Monoclinic Cd4HgSeTe4 from first principles

The starting structure is that of CdTe (F-43m), with 1/5 of the Cd replaced by Hg and 1/5 of the Te replaced by Se in one ordered arrangement.

Our DFT code relaxed the cell in HSE06, with our DFT code's soft PAW datasets, plane waves to 420 eV, Gaussian smearing of 0.02 eV. That geometry also served for r2SCAN+D3(BJ)+SOC (our DFT code). A copy was also relaxed with r2SCAN (our DFT code).

Computing times, on virtual CPUs of a shared AMD EPYC server
Method | k-points | One run
HSE06 (our DFT code) | 6×6×1 | 2.7 min on 2 CPUs
HSE06 (VASP) | 4×4×1 | not given
r2SCAN (our DFT code) | 6×6×1 | 1.8 min on 1 CPU
r2SCAN+D3(BJ)+SOC (our DFT code) | 6×6×1 | 2.3 min on 2 CPUs
TM (VASP) | 6×6×1 | not given
HISS (our DFT code) | 4×4×1 | 1.7 min on 2 CPUs
One run is the wall time to compute the 10-atom cell from scratch, at fixed geometry with those k-points, plus any analysis of its bands, orbitals and charges, which differs between methods. Semilocal runs correct the energies, forces and stresses of HSE06 (VASP) and HISS (our DFT code) for a coarse k-mesh, and a single run's time leaves them out.

To within 0.02 Å, the relaxed crystal has the higher symmetry R3m. In a test of crystals so near a higher symmetry, about one in twenty had stopped over 1 meV per atom short of its minimum.

The crystal is monoclinic (Cm). Its primitive cell in POSCAR format:
Cd4HgSeTe4
1.0
2.2932 -3.972 -0.001
4.5864 0 -0.001
-2.2972 1.3263 18.6804
Se Cd Te Hg
1 4 4 1
Direct
0.5493 0.5493 0.6483
0.9985 0.9985 0.9954
0.5969 0.5969 0.7909
0.2029 0.2029 0.6092
0.4 0.4 0.2002
0.9479 0.9479 0.8437
0.1525 0.1525 0.457
0.7509 0.7509 0.2527
0.3495 0.3495 0.0483
0.8016 0.8016 0.4042

At 0 K, PBEsol in our DFT code finds no imaginary vibration at the zone centre.

Property | Method and value
Band gap (eV) | HSE06 gives 0.77, r2SCAN gives 0.39, r2SCAN+D3(BJ)+SOC gives 0.15
Formation energy (eV/atom) | HSE06 gives −0.556, r2SCAN gives −0.518
Volume per atom (Å³) | HSE06 gives 34.03, r2SCAN gives 33.97
Harmonic-mean electron mass (m_e) | r2SCAN gives 0.050

In HSE06 the gap is direct; the valence edge is mainly Te p; the conduction edge is mainly Cd s, Te s and Hg s. The hybrid HISS in our DFT code disagrees on the band gap, giving 1.07 eV. PBEsol in our DFT code disagrees on the formation energy, giving −0.358 eV/atom.